Relaxed structures: V4Al3

In V4Al3, every V atom was replaced by Ti, Mo or W. Each began in the structure of V4Al3, and the atoms and the lattice relaxed within its symmetry.

V4Al3 (I4/mmm), relaxed in rSCAN (VASP):
{"group": "I4/mmm", "cell": {"a": 3.132, "c": 20.229}, "sites": [["Al", "2a", 0, 0, 0], ["Al", "4e", 0, 0, 0.2888], ["V", "4e", 0, 0, 0.1345], ["V", "4e", 0, 0, 0.4206]]}

V4Al3 (I4/mmm), relaxed in MS0 (VASP):
{"group": "I4/mmm", "cell": {"a": 3.147, "c": 20.206}, "sites": [["Al", "2a", 0, 0, 0], ["Al", "4e", 0, 0, 0.2892], ["V", "4e", 0, 0, 0.1347], ["V", "4e", 0, 0, 0.4212]]}

Ti4Al3 (I4/mmm), relaxed in PBEsol (our DFT code):
{"group": "I4/mmm", "cell": {"a": 2.791, "c": 29.037}, "sites": [["Al", "2a", 0, 0, 0], ["Al", "4e", 0, 0, 0.2858], ["Ti", "4e", 0, 0, 0.1438], ["Ti", "4e", 0, 0, 0.4281]]}

Ti4Al3 (I4/mmm), relaxed in rSCAN (VASP):
{"group": "I4/mmm", "cell": {"a": 2.802, "c": 29.214}, "sites": [["Al", "2a", 0, 0, 0], ["Al", "4e", 0, 0, 0.2851], ["Ti", "4e", 0, 0, 0.1445], ["Ti", "4e", 0, 0, 0.4276]]}

Ti4Al3 (I4/mmm), relaxed in MS0 (VASP):
{"group": "I4/mmm", "cell": {"a": 2.843, "c": 28.779}, "sites": [["Al", "2a", 0, 0, 0], ["Al", "4e", 0, 0, 0.2871], ["Ti", "4e", 0, 0, 0.1437], ["Ti", "4e", 0, 0, 0.4299]]}

Mo4Al3 (I4/mmm), relaxed in rSCAN (VASP):
{"group": "I4/mmm", "cell": {"a": 3.238, "c": 20.433}, "sites": [["Al", "2a", 0, 0, 0], ["Al", "4e", 0, 0, 0.2863], ["Mo", "4e", 0, 0, 0.1398], ["Mo", "4e", 0, 0, 0.4268]]}

Mo4Al3 (I4/mmm), relaxed in MS0 (VASP):
{"group": "I4/mmm", "cell": {"a": 3.229, "c": 20.518}, "sites": [["Al", "2a", 0, 0, 0], ["Al", "4e", 0, 0, 0.2868], ["Mo", "4e", 0, 0, 0.1397], ["Mo", "4e", 0, 0, 0.4264]]}

W4Al3 (I4/mmm), relaxed in rSCAN (VASP):
{"group": "I4/mmm", "cell": {"a": 3.274, "c": 20.107}, "sites": [["Al", "2a", 0, 0, 0], ["Al", "4e", 0, 0, 0.2858], ["W", "4e", 0, 0, 0.1399], ["W", "4e", 0, 0, 0.429]]}

W4Al3 (I4/mmm), relaxed in MS0 (VASP):
{"group": "I4/mmm", "cell": {"a": 3.252, "c": 20.188}, "sites": [["Al", "2a", 0, 0, 0], ["Al", "4e", 0, 0, 0.2862], ["W", "4e", 0, 0, 0.1398], ["W", "4e", 0, 0, 0.4281]]}

Ti4Al3 (I4/mmm), held on the lattice of V4Al3, relaxed in r2SCAN (our DFT code):
{"group": "I4/mmm", "cell": {"a": 3.13, "c": 20.272}, "sites": [["Al", "2a", 0, 0, 0], ["Al", "4e", 0, 0, 0.284], ["Ti", "4e", 0, 0, 0.1413], ["Ti", "4e", 0, 0, 0.4285]]}

Ti4Al3 (I4/mmm), held on the lattice of V4Al3, relaxed in PBEsol (our DFT code):
{"group": "I4/mmm", "cell": {"a": 3.116, "c": 20.212}, "sites": [["Al", "2a", 0, 0, 0], ["Al", "4e", 0, 0, 0.2847], ["Ti", "4e", 0, 0, 0.1405], ["Ti", "4e", 0, 0, 0.4284]]}

Ti4Al3 (I4/mmm), held on the lattice of V4Al3, relaxed in rSCAN (VASP):
{"group": "I4/mmm", "cell": {"a": 3.131, "c": 20.232}, "sites": [["Al", "2a", 0, 0, 0], ["Al", "4e", 0, 0, 0.2839], ["Ti", "4e", 0, 0, 0.1412], ["Ti", "4e", 0, 0, 0.4286]]}

Ti4Al3 (I4/mmm), held on the lattice of V4Al3, relaxed in MS0 (VASP):
{"group": "I4/mmm", "cell": {"a": 3.147, "c": 20.207}, "sites": [["Al", "2a", 0, 0, 0], ["Al", "4e", 0, 0, 0.2836], ["Ti", "4e", 0, 0, 0.1418], ["Ti", "4e", 0, 0, 0.4284]]}
